Relaxed structures: SrAl4

The outermost plane of Sr on both faces of a (100) film of SrAl4 was replaced by Ba, La or Eu. The film has 20 atoms in its cell. They relaxed, at the in-plane lattice that an earlier step gave it.

A (100) film of SrAl4, about 9 Å thick, relaxed in PBEsol (VASP):
20
Lattice="11.1967 0 0 0 4.4126 0 0 0 19.6189" pbc="T T F"
Al 1.326 2.206 6.344
Al 9.871 2.206 6.344
Sr 5.598 2.206 6.517
Al 2.765 0 6.566
Al 8.432 0 6.566
Sr 0 0 8.69
Al 4.299 0 8.713
Al 6.898 0 8.713
Al 2.749 2.206 8.654
Al 8.448 2.206 8.654
Al 1.299 2.206 10.906
Sr 5.598 2.206 10.929
Al 9.897 2.206 10.906
Al 2.85 0 10.965
Al 8.347 0 10.965
Sr 0 0 13.102
Al 2.834 2.206 13.053
Al 8.363 2.206 13.053
Al 4.272 0 13.275
Al 6.924 0 13.275

A (100) film of SrAl4, about 9 Å thick, with Ba for the outermost Sr, relaxed in PBEsol (VASP):
20
Lattice="11.1967 0 0 0 4.4126 0 0 0 19.9313" pbc="T T F"
Al 1.312 2.206 6.515
Ba 5.598 2.206 6.478
Al 9.885 2.206 6.515
Al 2.715 0 6.748
Al 8.482 0 6.748
Al 2.742 2.206 8.823
Al 8.455 2.206 8.823
Sr 0 0 8.879
Al 4.299 0 8.85
Al 6.898 0 8.85
Al 2.857 0 11.108
Al 8.34 0 11.108
Al 1.299 2.206 11.081
Sr 5.598 2.206 11.052
Al 9.897 2.206 11.081
Al 2.884 2.206 13.183
Al 8.313 2.206 13.183
Al 4.286 0 13.416
Al 6.91 0 13.416
Ba 0 0 13.453

A (100) film of SrAl4, about 9 Å thick, with La for the outermost Sr, relaxed in PBEsol (VASP):
20
Lattice="11.1967 0 0 0 4.4126 0 0 0 19.9313" pbc="T T F"
Al 1.367 2.206 6.504
Al 9.829 2.206 6.504
Al 2.902 0 6.63
Al 8.295 0 6.63
La 5.598 2.206 6.889
Sr 0 0 8.778
Al 2.765 2.206 8.796
Al 8.431 2.206 8.796
Al 4.298 0 8.9
Al 6.899 0 8.9
Al 1.301 2.206 11.031
Al 9.896 2.206 11.031
Al 2.833 0 11.135
Al 8.364 0 11.135
Sr 5.598 2.206 11.153
La 0 0 13.042
Al 2.697 2.206 13.301
Al 8.5 2.206 13.301
Al 4.231 0 13.427
Al 6.966 0 13.427
